Cubic Pd2ZnPb from first principles

This crystal was built from Pd2ZnGe (F-43m; itself made from Li2ZnGe by substitution) by replacing Ge by Pb.

Structure relaxed by PBEsol in the program VASP. Relaxed separately: the machine-learned potential SevenNet-0 and PBE (GPAW).

Computing times, on virtual CPUs of a shared server
Method | k-points | One run
PBEsol (VASP) | 10×10×10 | not given
PBE (GPAW) | 10×10×10 | 1.8 min on 2 CPUs
r2SCAN (VASP) | 10×10×10 | not given
SevenNet-0 | n/a | under 1 s on 1 CPU
One run is the wall time to compute the 4-atom cell from scratch, at fixed geometry with those k-points, plus any analysis of its bands, orbitals and charges, which differs between methods.

A machine-learned potential finds that this structure, once disturbed, distorts and gains at least 94 meV per atom. The density of states is a broadened average over interpolated bands, and can be 20% or more from the value at the Fermi level itself. The Fermi velocity is from interpolated bands, which at times puts it 10 to 20% too low.

The crystal is cubic, F-43m (No. 216), with a = 6.471 Å. Its sites are Zn 4d (1/4, 1/4, 3/4); Pb 4b (0, 0, 1/2); Pd 4c (1/4, 1/4, 1/4), 4a (0, 0, 0).

Formation energy (eV/atom): PBEsol gives −0.124, SevenNet-0 gives −0.166, PBE gives −0.130
Volume per atom (Å³): PBEsol gives 16.93, SevenNet-0 gives 17.96, PBE gives 17.92
Density of states at E_F (states/eV per atom): PBEsol gives 0.37, PBE gives 0.40
Highest phonon at Γ (cm⁻¹): PBEsol gives 153, SevenNet-0 gives 123
Mean Fermi velocity (10⁵ m/s): PBEsol gives 7.7, PBE gives 7.3

It has no band gap in PBEsol.

At 0 K, PBEsol finds it unstable against strain.